Computed properties of NiIn2SnO6 (R3)

The starting structure is a calculated one from the Alexandria database (agm004948962).

Structure relaxed by r2SCAN in our DFT code. Relaxed separately: the hybrid HSE06 (our DFT code) and PBEsol (our DFT code).

Computing times, on virtual CPUs of a shared AMD EPYC server
Method | k-points | One run
r2SCAN (our DFT code) | 7×7×7 | 3.8 min on 1 CPU
r2SCAN (VASP) | 7×7×7 | not given
PBEsol (our DFT code) | 7×7×7 | 2.3 min on 1 CPU
MS1 (VASP) | 7×7×7 | not given
r2SCAN+rVV10 (our DFT code) | 7×7×7 | 2 min on 1 CPU
HSE06 (our DFT code) | 7×7×7 | 1.9 min on 8 CPUs
HSE12 (our DFT code) | 7×7×7 | 2.2 min on 8 CPUs
HSE06 (VASP) | 6×6×6 | not given
PBEsol+DMFT (w2dynamics) | 8×8×8 | not given
One run is the wall time to compute the 10-atom cell from scratch, at fixed geometry with those k-points, plus any analysis of its bands, orbitals and charges, which differs between methods. HSE06 (VASP) takes its exact exchange from every second k-point along each axis. DMFT's k-points and times are for primitive cells, which can have fewer atoms, and one run covers its bands and all the iterations of its loop.

Bulk NiIn2SnO6 was computed with parallel spins. At its relaxed geometry under PBEsol, the lower of two antiparallel starts ends within 15 meV per magnetic atom, so the true order is left open.

{"space_group": "R3 (No. 146, hexagonal axes)", "abc_angstrom": [5.374, 5.374, 14.222], "angles": [90, 90, 120], "sites": [["O", "9b", 0.0277, 0.6471, 0.2666], ["O", "9b", 0.022, 0.3105, 0.1008], ["Ni", "3a", 0, 0, 0.0006], ["In", "3a", 0, 0, 0.2134], ["In", "3a", 0, 0, 0.7126], ["Sn", "3a", 0, 0, 0.5011]]}

In has 6 O at 2.12 to 2.27 Å; Ni has 6 O at 2.06 to 2.15 Å; Sn has 6 O at 2.04 to 2.12 Å.

Band gap (eV): r2SCAN gives 1.32, HSE06 gives 2.78, PBEsol gives 0.14
Formation energy (eV/atom): r2SCAN gives −1.675, HSE06 gives −1.579, PBEsol gives −1.421
Spin moment per atom (μB): r2SCAN gives 0.20, HSE06 gives 0.20, PBEsol gives 0.20
Volume per atom (Å³): r2SCAN gives 11.86, HSE06 gives 11.83, PBEsol gives 11.81
Harmonic-mean electron mass (m_e): r2SCAN gives 0.230, HSE06 gives 0.242

In r2SCAN the valence edge is mainly O p and Ni d; the conduction edge is mainly In s and O s. Dynamical mean-field theory (PBEsol+DMFT in w2dynamics; U = 8.9 eV and J = 0.93 eV on Ni d; a static U of 8 eV on O p) describes the paramagnet at 600 K. Such results depend on U and J, and a gap is typically 0.6 eV off. The paramagnet is an insulator, whose gap is set by a wide band with few states. It has a gap of about 2.5 eV and unscreened d moments of up to 1.9 μB.

At 0 K, the machine-learned potential SevenNet-l3i5 finds no imaginary vibration in a supercell of 80 atoms.